Computed properties of MnAl2S2Se2 (P1)

MnAl2S2Se2 was derived from MnGa2S2Se2 (P1) by replacing Ga by Al.

Method
We optimised the atoms and lattice with plane-wave HSE06 in our DFT code. We then ran PBEsol+SOC (VASP) on the result. For comparison we relaxed it with r2SCAN (our DFT code).

Computing times, on virtual CPUs of a shared AMD EPYC server
Method | k-points | One run
HSE06 (our DFT code) | 3×3×3 | 2.4 min on 1 CPU
r2SCAN (our DFT code) | 6×6×5 | 4.2 min on 1 CPU
PBEsol+SOC (VASP) | 6×6×5 | not given
r2SCAN+rVV10 (our DFT code) | 6×6×5 | 2.2 min on 1 CPU
TASK (GPAW) | 6×6×5 | not given
M08-HX (VASP) | 3×3×3 | not given
PBEsol+DMFT (w2dynamics) | 6×6×6 | not given
One run is the wall time to compute the 7-atom cell from scratch, at fixed geometry with those k-points, plus any analysis of its bands, orbitals and charges, which differs between methods. Semilocal runs correct the energies, forces and stresses of HSE06 (our DFT code) for a coarse k-mesh, and a single run's time leaves them out. DMFT's k-points and times are for primitive cells, which can have fewer atoms, and one run covers its bands and all the iterations of its loop.

The formation energy's elemental references include antiferromagnetic fcc Mn and the S8 molecule. The HSE06 k-mesh is coarse, which can put its gap about 0.05 eV off. Bulk MnAl2S2Se2 was computed with parallel spins. At its relaxed geometry under PBEsol, the lower of two antiparallel starts ends within 15 meV per magnetic atom, so the true order is left open.

Structure
The crystal is triclinic (P1). Its primitive cell in extended XYZ format, in Å:
7
Lattice="5.6181 -0.0035 0.0019 -0.0074 5.6512 0.006 -2.7636 -2.7292 5.239" pbc="T T T"
S 1.456 4.207 1.334
S 1.316 1.567 3.915
Mn 0.005 0.018 0.008
Al 0.081 2.957 2.624
Al 0.044 0.234 5.236
Se -1.296 -1.16 3.819
Se 4.152 1.587 1.419

Stability
At 0 K, HSE06 finds no imaginary vibration at the zone centre.

Properties
Property | Method and value
Band gap (eV) | HSE06 gives 3.36, r2SCAN gives 2.44, PBEsol+SOC gives 1.50
Formation energy (eV/atom) | HSE06 gives −1.132, r2SCAN gives −1.137
Spin moment per atom (μB) | HSE06 gives 0.71, r2SCAN gives 0.71, PBEsol+SOC gives 0.71
Volume per atom (Å³) | HSE06 gives 23.78, r2SCAN gives 23.47
Highest TO phonon at Γ (cm⁻¹) | HSE06 gives 431, r2SCAN gives 427

M08-HX typically makes a semiconductor's gap 2.1 eV too wide. The hybrid M08-HX in the program VASP disagrees on the band gap, giving 5.51 eV. PBEsol in our DFT code disagrees on the formation energy, giving −0.795 eV/atom. Dynamical mean-field theory (PBEsol+DMFT in w2dynamics; U = 6 eV and J = 0.76 eV on Mn d; a static U of 3 eV on S p and 3 eV on Se p) describes the paramagnet at 600 K. Such results depend on U and J, and a gap is typically 0.6 eV off. The paramagnet is an insulator, whose states are 15% Mn d just below the gap and 17% just above. It has a gap of about 3.4 eV and unscreened d moments of up to 4.8 μB.